Relaxed structures: Zr6PtPd

Films of Zr6PtPd with (100) faces were cut to different thicknesses. Each has the bulk's composition, and bare surfaces. Indices refer to the conventional cell of the ordered crystal (I4/mmm). On the tetragonal axes of the simpler crystal in which Pd and Pt aren't told apart, (100) is of the type {110}. The in-plane lattice was held at the bulk's, and all atoms relaxed.

Zr6PtPd (I4/mmm), relaxed in PBEsol:
{"group": "I4/mmm", "cell": {"a": 4.672, "c": 14.637}, "sites": [["Pd", "2a", 0, 0, 0], ["Pt", "2b", 0, 0, 0.5], ["Zr", "4e", 0, 0, 0.2502], ["Zr", "8g", 0, 0.5, 0.1129]]}

The (100) surface of Zr6PtPd (I4/mmm), 4.7 Å film, relaxed in r2SCAN:
16
Lattice="14.8748 0 0 0 4.7151 0 0 0 15.3363" pbc="T T F"
Zr 5.748 0 6.437
Zr 9.127 0 6.437
Zr 1.63 0 6.506
Zr 13.244 0 6.506
Zr 3.698 2.358 6.75
Pd 7.437 2.358 6.675
Zr 11.177 2.358 6.75
Pt 0 2.358 6.847
Pt 7.437 0 8.489
Zr 3.74 0 8.586
Zr 11.135 0 8.586
Pd 0 0 8.661
Zr 5.807 2.358 8.83
Zr 9.068 2.358 8.83
Zr 1.69 2.358 8.899
Zr 13.185 2.358 8.899

The (100) surface of Zr6PtPd (I4/mmm), 4.7 Å film, relaxed in PBEsol:
16
Lattice="14.6369 0 0 0 4.6722 0 0 0 15.3363" pbc="T T F"
Zr 5.641 0 6.434
Zr 8.996 0 6.434
Zr 1.623 0 6.493
Zr 13.014 0 6.493
Pd 7.318 2.336 6.703
Pt 0 2.336 6.85
Zr 3.641 2.336 6.763
Zr 10.996 2.336 6.763
Pt 7.318 0 8.487
Pd 0 0 8.633
Zr 3.677 0 8.574
Zr 10.96 0 8.574
Zr 5.695 2.336 8.844
Zr 8.942 2.336 8.844
Zr 1.678 2.336 8.902
Zr 12.959 2.336 8.902

The (100) surface of Zr6PtPd (I4/mmm), 7.0 Å film, relaxed in r2SCAN:
24
Lattice="14.8748 0 0 0 4.7151 0 0 0 17.6726" pbc="T T F"
Zr 1.608 0 6.457
Zr 5.807 0 6.549
Zr 9.068 0 6.549
Zr 13.267 0 6.457
Pt 0 2.358 6.626
Pd 7.437 2.358 6.59
Zr 3.717 2.358 6.699
Zr 11.158 2.358 6.699
Pd 0 0 8.836
Zr 3.647 0 8.836
Pt 7.437 0 8.836
Zr 11.228 0 8.836
Zr 1.63 2.358 8.836
Zr 5.774 2.358 8.836
Zr 9.101 2.358 8.836
Zr 13.244 2.358 8.836
Pt 0 2.358 11.046
Zr 3.717 2.358 10.973
Zr 11.158 2.358 10.973
Zr 5.807 0 11.124
Zr 9.068 0 11.124
Pd 7.437 2.358 11.082
Zr 1.608 0 11.216
Zr 13.267 0 11.216

The (100) surface of Zr6PtPd (I4/mmm), 7.0 Å film, relaxed in PBEsol:
24
Lattice="14.6369 0 0 0 4.6722 0 0 0 17.6726" pbc="T T F"
Zr 1.603 0 6.47
Zr 13.033 0 6.47
Zr 5.697 0 6.552
Zr 8.94 0 6.552
Pd 7.318 2.336 6.616
Pt 0 2.336 6.653
Zr 3.662 2.336 6.699
Zr 10.975 2.336 6.699
Pd 0 0 8.836
Zr 3.599 0 8.836
Pt 7.318 0 8.836
Zr 11.038 0 8.836
Zr 1.624 2.336 8.836
Zr 5.67 2.336 8.836
Zr 8.967 2.336 8.836
Zr 13.013 2.336 8.836
Pt 0 2.336 11.02
Zr 3.662 2.336 10.973
Zr 10.975 2.336 10.973
Zr 5.697 0 11.121
Zr 8.94 0 11.121
Pd 7.318 2.336 11.057
Zr 1.603 0 11.203
Zr 13.033 0 11.203

The (100) surface of Zr6PtPd (I4/mmm), 9.3 Å film, relaxed in r2SCAN:
32
Lattice="14.8748 0 0 0 4.7151 0 0 0 20.009" pbc="T T F"
Zr 1.602 0 6.49
Zr 5.797 0 6.496
Zr 9.078 0 6.496
Zr 13.273 0 6.49
Pt 0 2.358 6.631
Pd 7.437 2.358 6.554
Zr 3.698 2.358 6.686
Zr 11.177 2.358 6.686
Pd 0 0 8.746
Pt 7.437 0 8.654
Zr 3.704 0 8.783
Zr 11.17 0 8.783
Zr 1.666 2.358 8.849
Zr 5.759 2.358 8.821
Zr 9.116 2.358 8.821
Zr 13.209 2.358 8.849
Zr 1.679 0 11.188
Zr 5.771 0 11.16
Zr 9.104 0 11.16
Zr 13.196 0 11.188
Zr 3.733 2.358 11.226
Zr 11.142 2.358 11.226
Pd 7.437 2.358 11.263
Pt 0 2.358 11.355
Zr 3.74 0 13.323
Zr 11.135 0 13.323
Pt 7.437 0 13.378
Pd 0 0 13.455
Zr 1.64 2.358 13.513
Zr 5.835 2.358 13.519
Zr 9.039 2.358 13.519
Zr 13.234 2.358 13.513

The (100) surface of Zr6PtPd (I4/mmm), 9.3 Å film, relaxed in PBEsol:
32
Lattice="14.6369 0 0 0 4.6722 0 0 0 20.009" pbc="T T F"
Zr 1.595 0 6.504
Zr 5.688 0 6.508
Zr 8.949 0 6.508
Zr 13.042 0 6.504
Pd 7.318 2.336 6.601
Pt 0 2.336 6.664
Zr 3.641 2.336 6.713
Zr 10.996 2.336 6.713
Pt 7.318 0 8.675
Pd 0 0 8.757
Zr 3.648 0 8.776
Zr 10.988 0 8.776
Zr 5.66 2.336 8.835
Zr 8.977 2.336 8.835
Zr 1.648 2.336 8.86
Zr 12.989 2.336 8.86
Zr 5.671 0 11.149
Zr 8.966 0 11.149
Zr 1.659 0 11.174
Zr 12.978 0 11.174
Zr 3.67 2.336 11.233
Zr 10.967 2.336 11.233
Pt 0 2.336 11.334
Pd 7.318 2.336 11.252
Zr 3.678 0 13.296
Pt 7.318 0 13.345
Zr 10.959 0 13.296
Pd 0 0 13.408
Zr 1.631 2.336 13.501
Zr 5.723 2.336 13.505
Zr 8.914 2.336 13.505
Zr 13.006 2.336 13.501

The (100) surface of Zr6PtPd (I4/mmm), 11.7 Å film, relaxed in r2SCAN:
40
Lattice="14.8748 0 0 0 4.7151 0 0 0 22.3453" pbc="T T F"
Zr 1.618 0 6.467
Zr 5.781 0 6.48
Zr 9.093 0 6.48
Zr 13.256 0 6.467
Pt 0 2.358 6.622
Pd 7.437 2.358 6.557
Zr 3.707 2.358 6.681
Zr 11.168 2.358 6.681
Pt 7.437 0 8.613
Pd 0 0 8.709
Zr 3.715 0 8.778
Zr 11.16 0 8.778
Zr 1.661 2.358 8.833
Zr 5.78 2.358 8.829
Zr 9.095 2.358 8.829
Zr 13.214 2.358 8.833
Zr 1.683 0 11.173
Zr 5.764 0 11.173
Zr 9.111 0 11.173
Zr 13.191 0 11.173
Pt 0 2.358 11.173
Zr 3.723 2.358 11.173
Pd 7.437 2.358 11.173
Zr 11.152 2.358 11.173
Zr 1.661 2.358 13.512
Zr 5.78 2.358 13.516
Zr 9.095 2.358 13.516
Zr 13.214 2.358 13.512
Pd 0 0 13.636
Zr 3.715 0 13.567
Zr 11.16 0 13.567
Pt 7.437 0 13.732
Pt 0 2.358 15.724
Zr 3.707 2.358 15.664
Zr 11.168 2.358 15.664
Pd 7.437 2.358 15.789
Zr 1.618 0 15.878
Zr 5.781 0 15.866
Zr 9.093 0 15.866
Zr 13.256 0 15.878

The (100) surface of Zr6PtPd (I4/mmm), 11.7 Å film, relaxed in PBEsol:
40
Lattice="14.6369 0 0 0 4.6722 0 0 0 22.3453" pbc="T T F"
Zr 1.613 0 6.5
Zr 5.668 0 6.505
Zr 8.969 0 6.505
Zr 13.024 0 6.5
Pd 7.318 2.336 6.612
Pt 0 2.336 6.668
Zr 3.648 2.336 6.72
Zr 10.989 2.336 6.72
Pt 7.318 0 8.645
Pd 0 0 8.746
Zr 3.658 0 8.792
Zr 10.979 0 8.792
Zr 1.644 2.336 8.858
Zr 5.681 2.336 8.85
Zr 8.956 2.336 8.85
Zr 12.993 2.336 8.858
Zr 1.671 0 11.173
Zr 5.665 0 11.173
Zr 8.972 0 11.173
Zr 12.966 0 11.173
Pt 0 2.336 11.173
Zr 3.666 2.336 11.173
Pd 7.318 2.336 11.173
Zr 10.971 2.336 11.173
Zr 1.644 2.336 13.488
Zr 5.681 2.336 13.495
Zr 8.956 2.336 13.495
Zr 12.993 2.336 13.488
Pd 0 0 13.599
Zr 3.658 0 13.553
Zr 10.979 0 13.553
Pt 7.318 0 13.7
Zr 3.648 2.336 15.625
Zr 10.989 2.336 15.625
Pt 0 2.336 15.677
Pd 7.318 2.336 15.733
Zr 1.613 0 15.846
Zr 5.668 0 15.841
Zr 8.969 0 15.841
Zr 13.024 0 15.846
